Relaxed structures from a DFT study of P on O's site in ZrO2 (P21/c)

They can include metastable forms and reference structures, such as a clean host or a free molecule. Learned potentials proposed many of the starting structures, and made any amorphous part.

A periodic cell (O47PZr24, charge +5), relaxed in r2SCAN:
72
Lattice="6.0144 -5.2253 -5.2696 6.0144 5.2253 -5.2696 3.4302 0 10.5104" pbc="T T T"
O 8.505 0.852 -7.094
Zr 10.213 -0.225 -6.851
Zr 7.331 2.37 -6.366
O 9.072 -1.799 -6.083
O 11.502 -1.194 -5.277
O 10.795 1.277 -5.33
O 6.287 -1.291 -5.155
O 6.2 3.904 -5.179
Zr 10.017 -2.188 -4.309
O 7.963 1.843 -4.346
Zr 9.71 2.827 -4.117
O 8.046 -3.279 -3.833
Zr 12.135 0.247 -3.763
Zr 6.914 0.172 -3.735
O 8.8 -0.674 -3.619
O 5.331 1.321 -2.701
O 10.522 1.363 -2.719
O 5.472 -3.951 -2.645
O 11.085 -1.319 -2.606
O 5.84 3.854 -2.565
O 5.776 -1.352 -2.517
P 8.52 -3.458 -2.327
O 12.914 0.939 -1.926
O 7.633 0.693 -1.722
O 2.444 0.857 -1.697
Zr 14.561 -0.237 -1.558
Zr 9.486 -0.125 -1.644
O 8.321 -2.153 -1.464
Zr 4.173 -0.172 -1.513
Zr 6.501 2.327 -1.123
Zr 6.137 -2.741 -1.003
O 3.05 -1.77 -0.778
O 8.235 3.421 -0.847
O 10.11 1.24 -0.121
O 10.382 -1.327 0.024
O 4.879 1.295 -0.034
O 5.324 -1.263 0.119
O 7.269 -3.499 0.571
O 12.484 1.649 0.779
O 7.205 1.76 0.822
Zr 9.007 -2.516 1.11
Zr 8.961 2.775 1.134
Zr 0.788 0.008 1.474
Zr 6.134 0.167 1.49
Zr 11.189 0.196 1.493
O 7.786 -0.915 1.639
O 12.915 -0.916 1.801
O 7.835 4.377 1.77
O 2.614 -0.764 1.897
O 9.624 -3.874 2.521
O 9.603 1.303 2.503
O 10.065 -1.359 2.704
O 4.107 1.548 2.67
O 4.974 -1.341 2.75
O 10.105 3.854 2.754
O 6.656 0.83 3.39
Zr 8.509 -0.196 3.717
Zr 3.526 -0.443 3.874
Zr 10.708 -2.758 4.084
Zr 5.7 -2.873 4.184
Zr 5.648 2.436 4.222
O 7.325 3.491 4.444
O 7.393 -1.735 4.455
O 9.149 1.222 5.132
O 9.338 -3.976 5.175
O 4.022 1.163 5.187
O 4.588 -1.367 5.426
O 6.32 1.742 6.103
Zr 8.127 -2.396 6.358
Zr 8.08 2.755 6.367
Zr 5.191 0.157 6.833
O 6.913 -0.886 7.094

A periodic cell (O47PZr24, charge +4, atomic moments summing to 0.7 μB), relaxed in r2SCAN:
72
Lattice="6.0144 -5.2253 -5.2696 6.0144 5.2253 -5.2696 3.4302 0 10.5104" pbc="T T T"
O 8.482 0.815 -7.068
Zr 10.171 -0.284 -6.808
Zr 7.336 2.367 -6.379
O 9.058 -1.853 -6.023
O 10.742 1.251 -5.316
O 6.299 -1.301 -5.153
O 11.475 -1.224 -5.238
O 6.2 3.907 -5.184
O 7.969 1.851 -4.351
Zr 10.019 -2.282 -4.199
Zr 9.702 2.85 -4.106
Zr 12.113 0.24 -3.771
O 8.068 -3.293 -3.719
Zr 6.931 0.171 -3.741
O 8.797 -0.699 -3.59
O 5.355 -3.966 -2.672
O 5.341 1.32 -2.727
O 10.516 1.366 -2.725
O 11.071 -1.306 -2.573
O 5.821 3.859 -2.554
O 5.776 -1.357 -2.523
P 8.255 -3.458 -2.147
O 12.905 0.94 -1.932
O 7.642 0.723 -1.739
O 2.436 0.85 -1.707
Zr 14.549 -0.24 -1.576
Zr 9.484 -0.12 -1.63
Zr 4.184 -0.154 -1.523
O 8.38 -2.102 -1.338
Zr 6.52 2.353 -1.129
Zr 6.044 -2.767 -1.012
O 8.247 3.486 -0.863
O 3.074 -1.786 -0.798
O 4.903 1.309 -0.098
O 10.109 1.266 -0.134
O 10.415 -1.299 0.044
O 5.308 -1.226 0.138
O 7.231 -3.511 0.554
O 12.478 1.645 0.773
O 7.229 1.769 0.802
Zr 8.978 -2.478 1.082
Zr 8.977 2.803 1.102
Zr 0.737 0.015 1.48
Zr 6.09 0.233 1.508
Zr 11.193 0.192 1.482
O 7.778 -0.921 1.668
O 12.896 -0.954 1.827
O 7.819 4.372 1.771
O 2.579 -0.744 1.891
O 9.608 -3.867 2.491
O 9.626 1.316 2.479
O 4.481 1.411 2.539
O 4.994 -1.361 2.736
O 10.086 -1.364 2.688
O 10.103 3.861 2.744
O 6.79 0.842 3.418
Zr 8.53 -0.205 3.697
Zr 3.576 -0.366 3.807
Zr 10.706 -2.757 4.065
Zr 5.696 -2.861 4.171
Zr 5.641 2.4 4.165
O 7.325 3.498 4.437
O 7.405 -1.747 4.451
O 9.18 1.222 5.12
O 9.348 -3.975 5.169
O 4.045 1.201 5.163
O 4.603 -1.332 5.408
O 6.34 1.716 6.079
Zr 8.07 2.742 6.345
Zr 8.114 -2.39 6.352
Zr 5.187 0.174 6.815
O 6.909 -0.884 7.089

A periodic cell (O47PZr24, charge +2, atomic moments summing to 0.7 μB), relaxed in r2SCAN:
72
Lattice="6.0144 -5.2253 -5.2696 6.0144 5.2253 -5.2696 3.4302 0 10.5104" pbc="T T T"
O 8.571 0.92 -7.097
Zr 10.262 -0.218 -6.774
Zr 7.313 -2.805 -6.385
Zr 7.348 2.407 -6.396
O 9.022 -1.731 -6.1
O 10.853 1.336 -5.355
O 11.26 -1.366 -5.155
O 6.248 -1.256 -5.17
O 6.259 3.967 -5.194
O 8.026 -3.483 -4.397
O 8.044 1.819 -4.427
Zr 9.75 -2.413 -4.165
Zr 9.787 2.84 -4.159
Zr 11.955 0.115 -3.759
Zr 6.9 0.248 -3.767
O 8.635 -0.823 -3.491
O 10.433 1.332 -2.751
O 5.318 1.386 -2.756
O 5.511 -3.847 -2.73
O 5.78 -1.272 -2.562
O 10.942 -1.352 -2.539
O 5.868 3.922 -2.518
O 12.836 0.891 -1.946
O 2.481 0.893 -1.824
O 7.624 0.86 -1.809
Zr 4.19 -0.165 -1.552
Zr 9.366 -0.194 -1.557
Zr 14.555 -0.2 -1.616
Zr 6.349 -2.635 -1.133
Zr 6.444 2.387 -1.124
O 8.224 -1.83 -0.932
O 8.225 3.532 -0.883
O 3.044 -1.69 -0.788
P 7.494 -4.941 -0.481
O 4.897 1.252 -0.125
O 10.076 1.278 -0.137
O 5.395 -1.258 0.072
O 10.554 -1.245 0.074
O 7.378 -3.61 0.642
O 7.268 1.748 0.763
O 12.441 1.707 0.753
Zr 9.067 -2.353 1.053
Zr 9.009 2.82 1.069
Zr 0.858 0.15 1.43
Zr 6.11 0.245 1.464
Zr 11.238 0.233 1.507
O 7.806 -0.905 1.729
O 12.978 -0.848 1.812
O 7.755 4.291 1.789
O 2.646 -0.752 1.895
O 9.625 -3.857 2.449
O 4.504 1.331 2.489
O 9.651 1.349 2.481
O 5.068 -1.415 2.656
O 10.133 -1.325 2.705
O 10.116 3.895 2.687
O 6.813 0.866 3.395
Zr 3.7 -0.229 3.69
Zr 8.548 -0.213 3.697
Zr 5.665 -2.884 4.119
Zr 5.683 2.43 4.123
O 7.375 -1.74 4.407
O 7.365 3.529 4.428
O 9.173 -3.964 5.093
O 4.15 1.289 5.109
O 9.199 1.279 5.1
O 4.592 -1.278 5.326
O 6.405 1.765 6.055
Zr 8.115 -2.378 6.312
Zr 8.104 2.843 6.34
Zr 5.215 0.234 6.76
O 6.906 -0.879 7.049

A periodic cell (O47PZr24, charge +1), relaxed in r2SCAN:
72
Lattice="6.0144 -5.2253 -5.2696 6.0144 5.2253 -5.2696 3.4302 0 10.5104" pbc="T T T"
O 8.512 0.831 -7.072
Zr 10.217 -0.247 -6.768
Zr 7.309 -2.805 -6.388
Zr 7.346 2.372 -6.395
O 9.075 -1.812 -6.045
O 10.835 1.275 -5.355
O 11.449 -1.24 -5.179
O 6.215 3.902 -5.193
O 6.284 -1.318 -5.12
O 8.037 1.798 -4.456
O 8.118 -3.568 -4.239
Zr 9.944 -2.376 -4.142
Zr 9.767 2.821 -4.14
Zr 12.075 0.232 -3.77
Zr 6.927 0.221 -3.747
O 8.729 -0.734 -3.553
O 5.325 1.36 -2.753
O 10.52 1.353 -2.755
O 5.348 -3.926 -2.693
P 8.226 -3.303 -2.491
O 5.742 -1.281 -2.519
O 11.013 -1.334 -2.528
O 5.827 3.888 -2.528
O 7.7 0.934 -1.876
O 12.882 0.931 -1.905
O 2.458 0.873 -1.768
Zr 9.387 -0.226 -1.561
Zr 14.543 -0.238 -1.587
Zr 4.193 -0.161 -1.519
Zr 6.268 -2.699 -1.05
Zr 6.509 2.396 -1.132
O 3.057 -1.75 -0.823
O 8.2 3.602 -0.819
O 8.062 -1.53 -0.662
O 4.945 1.309 -0.156
O 10.087 1.254 -0.154
O 10.523 -1.309 0.083
O 5.314 -1.229 0.14
O 7.297 -3.628 0.588
O 7.318 1.696 0.736
O 12.421 1.684 0.796
Zr 8.963 -2.414 1.048
Zr 8.993 2.833 1.077
Zr 0.748 0.066 1.477
Zr 6.173 0.197 1.483
Zr 11.205 0.187 1.491
O 12.941 -0.907 1.819
O 7.767 4.301 1.819
O 7.77 -1.017 1.921
O 2.56 -0.879 1.857
O 4.742 1.294 2.426
O 9.611 -3.893 2.48
O 9.647 1.318 2.474
O 4.974 -1.367 2.735
O 10.15 -1.374 2.73
O 10.11 3.871 2.718
O 6.912 0.875 3.439
Zr 3.491 -0.264 3.682
Zr 8.562 -0.252 3.748
Zr 5.658 2.369 4.111
Zr 5.648 -2.854 4.152
O 7.331 3.501 4.445
O 7.367 -1.745 4.502
O 9.238 -3.989 5.145
O 9.205 1.236 5.131
O 4.06 1.25 5.089
O 4.565 -1.293 5.372
O 6.359 1.714 6.062
Zr 8.064 2.778 6.339
Zr 8.087 -2.387 6.383
Zr 5.167 0.204 6.773
O 6.88 -0.879 7.081

A periodic cell (O95PZr48, charge -1), relaxed in r2SCAN:
144
Lattice="-4.2916 10.4506 -5.2504 -4.2916 -10.4506 -5.2504 -6.8758 0 10.5295" pbc="T T T"
Zr -7.667 0.167 -8.958
O -8.834 -1.47 -7.84
O -6.979 -4.476 -7.016
Zr -10.262 -0.194 -6.773
Zr -8.038 -2.833 -6.368
P -7.276 0.391 -6.389
Zr -8.263 2.581 -6.268
O -6.102 -2.089 -6.19
O -6.409 3.466 -6.064
O -4.535 -9.2 -5.363
O -4.531 6.479 -5.366
O -4.471 -4.033 -5.332
O -9.835 1.335 -5.312
O -4.473 1.261 -5.339
O -9.244 -1.312 -5.131
O -7.372 -3.439 -4.404
Zr -5.639 -7.615 -4.153
Zr -5.599 -2.427 -4.17
Zr -5.632 8.029 -4.155
Zr -10.777 -2.379 -4.147
O -7.565 2.056 -4.133
Zr -5.68 2.819 -4.131
Zr -8.485 0.245 -3.803
Zr -8.559 -4.997 -3.74
Zr -3.377 -5.024 -3.713
Zr -3.367 0.223 -3.711
Zr -3.393 5.411 -3.728
Zr -8.537 5.471 -3.691
O -6.821 -6.064 -3.462
O -6.764 -0.859 -3.49
O -6.745 4.48 -3.479
O -11.963 -0.862 -3.423
O -5 -9.047 -2.765
O -10.133 -3.88 -2.734
O -4.964 -3.87 -2.733
O -10.131 1.338 -2.702
O -4.977 1.329 -2.738
O -4.944 6.531 -2.74
O -4.524 -6.504 -2.511
O -9.623 -1.342 -2.522
O -4.458 -1.346 -2.515
O -4.49 3.84 -2.526
O -9.629 3.882 -2.479
O -2.643 -4.373 -1.779
O -7.825 -4.346 -1.805
O -12.946 0.848 -1.752
O -7.811 0.79 -1.773
O -2.64 0.849 -1.792
O -7.794 6.084 -1.767
Zr -6.113 -5.393 -1.517
Zr -11.187 -0.219 -1.514
Zr -6.055 -0.231 -1.527
Zr -6.034 5.021 -1.527
Zr -8.987 -2.807 -1.099
Zr -3.824 -2.821 -1.103
Zr -8.945 2.367 -1.115
Zr -3.827 2.38 -1.104
Zr -8.954 7.636 -1.077
O -7.212 3.454 -0.851
O -7.252 -6.95 -0.806
O -12.372 -1.774 -0.801
O -7.224 -1.774 -0.83
O -2.073 -1.76 -0.833
O -2.067 3.436 -0.847
O -7.24 8.728 -0.821
O -10.548 -3.954 -0.097
O -5.409 -3.927 -0.111
O -10.538 1.265 -0.083
O -5.398 1.258 -0.112
O -10.54 6.485 -0.086
O -5.371 6.49 -0.119
O -10.055 -6.486 0.128
O -10.051 -1.265 0.108
O -4.909 -1.262 0.116
O -10.053 3.943 0.142
O -4.904 3.955 0.109
O -4.993 -6.409 0.165
O -8.224 -3.477 0.839
O -3.113 -3.433 0.848
O -8.208 1.749 0.83
O -3.093 1.766 0.828
O -8.224 6.97 0.841
O -8.264 -8.674 0.871
O -13.387 -3.471 0.884
O -13.385 1.741 0.916
Zr -11.633 -2.407 1.127
Zr -6.479 -2.398 1.108
Zr -11.631 2.807 1.136
Zr -6.471 2.824 1.101
Zr -6.509 -7.633 1.16
Zr -9.397 -5.012 1.543
Zr -9.375 0.211 1.523
Zr -4.23 0.212 1.544
Zr -9.396 5.434 1.542
O -7.676 -6.086 1.847
O -12.738 -0.817 1.818
O -7.636 -0.849 1.797
O -2.495 -0.84 1.792
O -12.809 4.349 1.841
O -7.655 4.354 1.807
O -10.984 -3.923 2.543
O -5.826 -3.875 2.537
O -5.819 1.347 2.525
O -10.97 6.554 2.544
O -10.956 1.308 2.553
O -10.377 -1.432 2.709
O -5.333 3.88 2.742
O -10.481 -6.595 2.772
O -5.334 -1.345 2.752
O -10.49 3.856 2.766
O -10.482 9.09 2.768
O -8.642 -4.385 3.48
O -8.649 0.846 3.47
O -3.48 0.868 3.465
O -8.653 6.068 3.48
Zr -6.908 -0.226 3.745
Zr -6.903 5.003 3.738
Zr -12.063 -5.469 3.756
Zr -6.9 -5.461 3.765
Zr -11.869 -0.29 3.779
Zr -12.068 4.989 3.763
Zr -9.836 -8.076 4.2
Zr -9.805 -2.881 4.181
Zr -9.813 2.393 4.191
Zr -4.663 2.384 4.157
Zr -9.822 7.61 4.181
O -8.07 -1.774 4.442
O -8.078 3.47 4.445
O -8.092 -6.993 4.474
O -6.253 1.261 5.151
O -10.916 -6.529 5.403
O -10.838 -1.285 5.399
O -5.763 -1.268 5.39
O -10.934 3.947 5.383
O -10.91 9.165 5.385
O -9.057 -3.493 6.119
O -9.049 1.748 6.113
Zr -7.334 -2.403 6.381
Zr -7.32 2.825 6.378
Zr -5.109 0.214 6.804
O -8.501 -0.862 7.078
O -8.507 4.357 7.063
O -6.679 1.331 7.794
Zr -7.764 -0.228 9.014

A periodic cell (O95PZr48, charge +1), relaxed in r2SCAN:
144
Lattice="-4.2916 10.4506 -5.2504 -4.2916 -10.4506 -5.2504 -6.8758 0 10.5295" pbc="T T T"
Zr -7.729 0.162 -9.028
O -9.16 1.384 -7.979
O -8.725 -1.322 -7.726
O -6.983 -4.452 -7.025
Zr -10.333 -0.22 -6.717
Zr -8.088 -2.864 -6.339
Zr -8.296 2.589 -6.35
O -6.231 -1.964 -6.18
O -6.398 3.436 -6.127
P -7.155 0.433 -5.784
O -4.547 -9.207 -5.364
O -4.444 1.276 -5.36
O -4.542 6.487 -5.362
O -4.511 -4.001 -5.348
O -9.808 1.321 -5.303
O -9.328 -1.38 -5.098
O -7.276 1.677 -4.562
O -7.379 -3.489 -4.427
O -7.372 6.964 -4.417
Zr -5.655 -7.609 -4.161
Zr -5.634 -2.424 -4.162
Zr -5.552 2.871 -4.156
Zr -10.845 -2.433 -4.119
Zr -5.649 8.039 -4.133
Zr -8.584 -5.013 -3.73
Zr -3.398 -5.006 -3.729
Zr -8.612 0.102 -3.709
Zr -3.365 0.223 -3.706
Zr -3.383 5.445 -3.717
Zr -8.556 5.453 -3.698
O -6.834 4.298 -3.458
O -6.851 -6.091 -3.448
O -6.859 -0.977 -3.372
O -11.994 -0.888 -3.394
O -4.973 1.355 -2.756
O -10.15 -3.89 -2.711
O -4.984 -3.861 -2.735
O -10.154 1.328 -2.694
O -4.972 6.579 -2.728
O -4.552 -6.494 -2.54
O -9.667 -1.356 -2.478
O -4.483 -1.33 -2.512
O -9.643 3.868 -2.49
O -4.484 3.88 -2.521
O -7.769 0.907 -1.871
O -2.663 -4.37 -1.795
O -7.829 -4.329 -1.805
O -2.65 0.852 -1.795
O -7.791 6.087 -1.807
O -12.977 0.851 -1.741
Zr -6.134 -5.389 -1.521
Zr -11.24 -0.216 -1.481
Zr -6.07 -0.232 -1.521
Zr -6.067 4.99 -1.512
Zr -9.004 -2.819 -1.059
Zr -3.835 -2.824 -1.101
Zr -8.978 2.377 -1.095
Zr -3.835 2.38 -1.094
Zr -8.991 7.608 -1.088
O -7.252 -6.955 -0.799
O -2.089 -1.76 -0.811
O -7.276 -1.715 -0.768
O -2.084 3.445 -0.829
O -7.252 3.487 -0.798
O -7.288 8.718 -0.808
O -12.429 -1.731 -0.738
O -10.581 -3.939 -0.071
O -5.411 -3.949 -0.103
O -10.555 1.263 -0.076
O -5.396 1.254 -0.105
O -5.418 6.446 -0.099
O -10.57 6.473 -0.091
O -10.06 -6.482 0.132
O -4.953 -6.468 0.143
O -10.091 -1.265 0.137
O -4.912 -1.278 0.126
O -10.076 3.936 0.141
O -4.915 3.929 0.114
O -8.231 -3.492 0.844
O -8.204 1.715 0.814
O -3.068 1.728 0.825
O -8.259 6.931 0.823
O -8.265 -8.699 0.865
O -13.411 -3.439 0.9
O -13.42 1.745 0.951
Zr -6.493 -2.397 1.122
Zr -11.656 2.808 1.141
Zr -6.486 2.822 1.116
Zr -6.532 -7.639 1.154
Zr -11.667 -2.387 1.158
Zr -9.418 -5.012 1.549
Zr -9.374 0.206 1.523
Zr -4.245 0.207 1.546
Zr -9.423 5.41 1.547
O -7.691 -6.096 1.845
O -7.655 -0.868 1.83
O -2.478 -0.856 1.835
O -7.684 4.334 1.837
O -12.825 4.366 1.818
O -12.823 -0.773 1.943
O -11.002 -3.91 2.55
O -5.839 -3.894 2.534
O -5.817 1.335 2.529
O -10.988 6.546 2.54
O -10.966 1.305 2.551
O -10.402 -1.43 2.724
O -10.499 -6.591 2.773
O -5.341 -1.354 2.754
O -10.512 3.853 2.764
O -5.349 3.876 2.751
O -10.503 9.083 2.777
O -8.662 -4.399 3.483
O -8.656 0.845 3.471
O -3.478 0.879 3.46
O -8.663 6.085 3.484
Zr -12.093 5.004 3.74
Zr -12.077 -5.458 3.755
Zr -6.923 -5.472 3.762
Zr -11.817 -0.274 3.795
Zr -6.913 -0.233 3.756
Zr -6.914 5.01 3.751
Zr -9.856 -8.061 4.194
Zr -9.803 -2.89 4.184
Zr -9.786 2.402 4.17
Zr -4.683 2.388 4.165
Zr -9.843 7.599 4.178
O -8.109 -7.009 4.474
O -8.086 -1.77 4.451
O -8.08 3.476 4.457
O -6.264 1.262 5.156
O -10.938 -6.517 5.398
O -10.867 -1.286 5.402
O -5.776 -1.278 5.394
O -10.932 3.963 5.382
O -10.939 9.176 5.4
O -9.079 -3.487 6.113
O -9.062 1.759 6.118
Zr -7.342 -2.411 6.38
Zr -7.331 2.826 6.385
Zr -5.131 0.206 6.809
O -8.52 -0.872 7.082
O -8.519 4.371 7.063
O -6.697 1.331 7.796
Zr -7.791 -0.233 8.999

A periodic cell (O95PZr48, charge +3), relaxed in r2SCAN:
144
Lattice="-4.2916 10.4506 -5.2504 -4.2916 -10.4506 -5.2504 -6.8758 0 10.5295" pbc="T T T"
Zr -7.601 0.211 -9.143
O -8.982 1.346 -7.919
O -8.417 -1.099 -7.447
O -6.91 -4.315 -7.048
Zr -10.434 -0.205 -6.671
P -7.451 -0.203 -6.413
Zr -8.199 -2.999 -6.25
Zr -8.2 2.511 -6.231
O -6.343 3.324 -6.165
O -6.491 -1.467 -6.02
O -4.505 -9.181 -5.38
O -4.557 -3.94 -5.354
O -4.528 1.25 -5.388
O -4.541 6.476 -5.361
O -9.8 1.296 -5.301
O -9.287 -1.38 -5.057
O -7.319 -3.51 -4.451
O -7.422 1.864 -4.331
Zr -5.704 7.986 -4.252
Zr -5.592 -7.624 -4.132
Zr -10.834 -2.408 -4.065
Zr -5.579 -2.402 -4.087
Zr -5.617 2.823 -4.143
Zr -8.548 -5.051 -3.686
Zr -3.379 -5.02 -3.711
Zr -8.55 0.203 -3.73
Zr -3.373 0.229 -3.729
Zr -8.564 5.436 -3.698
Zr -3.383 5.451 -3.726
O -6.802 -0.875 -3.454
O -6.767 4.421 -3.502
O -6.813 -6.124 -3.427
O -11.979 -0.863 -3.403
O -10.111 -3.886 -2.708
O -4.975 -3.864 -2.724
O -10.132 1.341 -2.701
O -4.956 1.36 -2.743
O -4.955 6.701 -2.71
O -4.506 -6.545 -2.482
O -9.643 -1.335 -2.476
O -4.478 -1.342 -2.527
O -9.624 3.881 -2.51
O -4.478 3.911 -2.503
O -2.664 -4.41 -1.764
O -7.791 -4.348 -1.809
O -7.797 0.838 -1.795
O -2.635 0.87 -1.817
O -7.794 6.092 -1.806
O -12.971 0.855 -1.746
Zr -6.1 -5.445 -1.505
Zr -11.207 -0.207 -1.49
Zr -6.056 -0.205 -1.514
Zr -6.096 4.966 -1.529
Zr -8.96 -2.81 -1.084
Zr -3.858 -2.845 -1.116
Zr -8.969 2.383 -1.112
Zr -3.801 2.404 -1.086
Zr -8.993 7.612 -1.077
O -2.1 -1.768 -0.862
O -7.254 -6.972 -0.787
O -7.202 -1.754 -0.817
O -12.399 -1.744 -0.788
O -7.215 3.454 -0.838
O -2.067 3.488 -0.79
O -7.266 8.707 -0.778
O -5.407 -3.978 -0.095
O -10.539 -3.948 -0.094
O -10.524 1.277 -0.091
O -5.35 1.253 -0.094
O -5.417 6.413 -0.076
O -10.561 6.488 -0.083
O -10.066 -6.486 0.134
O -4.924 -6.505 0.123
O -10.052 -1.263 0.12
O -4.87 -1.277 0.124
O -4.893 3.922 0.131
O -10.037 3.957 0.117
O -13.373 -3.479 0.847
O -8.218 -3.464 0.845
O -3.115 -3.467 0.81
O -8.185 1.748 0.811
O -2.997 1.694 0.833
O -8.242 6.952 0.835
O -8.266 -8.698 0.866
O -13.34 1.762 0.888
Zr -11.613 -2.428 1.095
Zr -6.467 -2.401 1.114
Zr -6.461 2.823 1.118
Zr -11.599 2.855 1.103
Zr -6.536 -7.639 1.155
Zr -9.393 -5.001 1.54
Zr -9.317 0.219 1.486
Zr -4.217 0.205 1.534
Zr -9.396 5.429 1.545
O -7.669 -6.08 1.829
O -12.728 -0.834 1.842
O -7.61 -0.845 1.802
O -7.65 4.349 1.818
O -12.801 4.375 1.809
O -2.329 -0.861 1.883
O -10.976 -3.889 2.544
O -5.831 -3.881 2.538
O -10.94 1.338 2.515
O -5.786 1.338 2.521
O -10.982 6.55 2.55
O -10.373 -1.397 2.719
O -10.498 -6.569 2.764
O -5.302 -1.344 2.754
O -10.485 3.867 2.752
O -5.332 3.883 2.76
O -10.509 9.096 2.779
O -8.653 -4.394 3.482
O -8.668 0.841 3.469
O -3.489 0.879 3.467
O -8.643 6.09 3.466
Zr -11.734 -0.203 3.65
Zr -6.902 -5.443 3.748
Zr -12.072 4.987 3.738
Zr -6.908 5.018 3.743
Zr -12.056 -5.442 3.761
Zr -6.905 -0.224 3.751
Zr -9.821 -8.032 4.152
Zr -9.784 -2.882 4.188
Zr -9.792 2.427 4.18
Zr -4.705 2.407 4.184
Zr -9.824 7.6 4.17
O -8.076 -6.984 4.448
O -8.077 -1.766 4.448
O -8.084 3.484 4.454
O -6.275 1.269 5.153
O -10.932 -1.295 5.349
O -10.909 -6.494 5.406
O -5.773 -1.271 5.393
O -10.939 3.962 5.381
O -10.947 9.16 5.429
O -9.095 -3.477 6.123
O -9.096 1.77 6.103
Zr -7.34 -2.405 6.385
Zr -7.346 2.837 6.383
Zr -5.134 0.21 6.809
O -8.526 -0.855 7.063
O -8.542 4.365 7.093
O -6.698 1.347 7.785
Zr -7.79 -0.212 8.983

A periodic cell (O95PZr48, atomic moments summing to 0.6 μB), relaxed in r2SCAN:
144
Lattice="-4.2916 10.4506 -5.2504 -4.2916 -10.4506 -5.2504 -6.8758 0 10.5295" pbc="T T T"
Zr -7.673 0.182 -8.996
O -8.755 -1.373 -7.772
O -6.983 -4.478 -7.023
Zr -10.323 -0.202 -6.753
Zr -8.058 -2.863 -6.359
Zr -8.303 2.585 -6.284
O -6.158 -2.033 -6.197
P -7.217 0.369 -6.247
O -6.405 3.401 -6.114
O -4.529 -9.203 -5.361
O -4.485 1.251 -5.357
O -4.539 6.482 -5.364
O -4.489 -4.021 -5.345
O -9.838 1.329 -5.327
O -9.255 -1.309 -5.131
O -7.372 -3.458 -4.415
Zr -5.644 -7.614 -4.154
Zr -5.609 -2.426 -4.171
O -7.542 2.025 -4.198
Zr -10.788 -2.387 -4.139
Zr -5.67 2.823 -4.139
Zr -5.626 8.048 -4.142
Zr -8.499 0.227 -3.786
Zr -8.569 -5.003 -3.737
Zr -3.385 -5.021 -3.719
Zr -3.371 0.22 -3.712
Zr -3.398 5.413 -3.733
Zr -8.536 5.476 -3.7
O -6.831 -6.073 -3.461
O -6.782 -0.886 -3.464
O -6.749 4.472 -3.494
O -11.97 -0.865 -3.422
O -4.94 -9.054 -2.742
O -10.139 -3.879 -2.73
O -4.969 -3.866 -2.737
O -10.134 1.338 -2.709
O -4.979 1.335 -2.747
O -4.947 6.573 -2.734
O -4.537 -6.502 -2.518
O -9.63 -1.341 -2.519
O -4.461 -1.344 -2.518
O -9.626 3.881 -2.494
O -4.494 3.855 -2.526
O -2.656 -4.388 -1.774
O -7.829 -4.34 -1.808
O -7.804 0.81 -1.788
O -2.644 0.851 -1.798
O -7.797 6.088 -1.78
O -12.957 0.848 -1.75
Zr -6.123 -5.386 -1.522
Zr -11.198 -0.218 -1.513
Zr -6.057 -0.233 -1.526
Zr -6.048 5.015 -1.528
Zr -8.992 -2.805 -1.094
Zr -3.82 -2.819 -1.102
Zr -8.953 2.371 -1.119
Zr -3.829 2.384 -1.106
Zr -8.973 7.626 -1.079
O -7.218 3.461 -0.851
O -7.255 -6.952 -0.81
O -12.387 -1.765 -0.792
O -7.233 -1.763 -0.818
O -2.066 -1.76 -0.826
O -2.068 3.434 -0.842
O -7.253 8.723 -0.818
O -10.556 -3.951 -0.096
O -5.401 -3.929 -0.11
O -10.54 1.267 -0.09
O -5.394 1.259 -0.113
O -10.549 6.481 -0.088
O -5.389 6.48 -0.114
O -10.063 -6.486 0.125
O -4.988 -6.419 0.146
O -10.061 -1.263 0.107
O -4.906 -1.264 0.116
O -10.054 3.944 0.134
O -4.906 3.949 0.107
O -8.226 -3.481 0.838
O -3.096 -3.428 0.846
O -8.207 1.747 0.821
O -3.08 1.749 0.826
O -8.231 6.966 0.838
O -8.269 -8.679 0.866
O -13.395 -3.469 0.883
O -13.39 1.748 0.93
Zr -11.644 -2.408 1.123
Zr -6.483 -2.399 1.108
Zr -11.628 2.814 1.131
Zr -6.475 2.828 1.1
Zr -6.521 -7.633 1.154
Zr -9.404 -5.012 1.538
Zr -9.365 0.212 1.508
Zr -4.244 0.213 1.538
Zr -9.402 5.432 1.54
O -7.68 -6.091 1.842
O -12.757 -0.813 1.846
O -7.636 -0.849 1.798
O -2.481 -0.84 1.81
O -12.812 4.356 1.829
O -7.661 4.353 1.807
O -10.988 -3.924 2.54
O -5.83 -3.878 2.534
O -10.956 1.303 2.543
O -5.822 1.346 2.52
O -10.98 6.547 2.543
O -10.37 -1.447 2.698
O -5.339 3.882 2.741
O -10.489 -6.596 2.766
O -5.334 -1.346 2.751
O -10.496 3.854 2.76
O -10.491 9.087 2.771
O -8.644 -4.398 3.477
O -8.66 0.838 3.469
O -3.495 0.87 3.46
O -8.659 6.07 3.479
Zr -6.912 -0.228 3.746
Zr -6.909 5.007 3.737
Zr -12.068 -5.469 3.75
Zr -6.899 -5.465 3.757
Zr -11.799 -0.304 3.763
Zr -12.081 4.985 3.755
Zr -9.838 -8.066 4.19
Zr -9.794 -2.897 4.179
Zr -9.81 2.397 4.182
Zr -4.679 2.393 4.159
Zr -9.83 7.602 4.177
O -8.071 -1.778 4.441
O -8.084 3.469 4.441
O -8.093 -6.999 4.469
O -6.262 1.261 5.149
O -10.922 -6.525 5.401
O -10.839 -1.297 5.393
O -5.769 -1.27 5.39
O -10.951 3.946 5.375
O -10.911 9.176 5.397
O -9.064 -3.496 6.117
O -9.067 1.751 6.108
Zr -7.337 -2.406 6.381
Zr -7.331 2.822 6.375
Zr -5.118 0.212 6.804
O -8.51 -0.866 7.077
O -8.517 4.358 7.057
O -6.688 1.332 7.792
Zr -7.772 -0.226 9.004
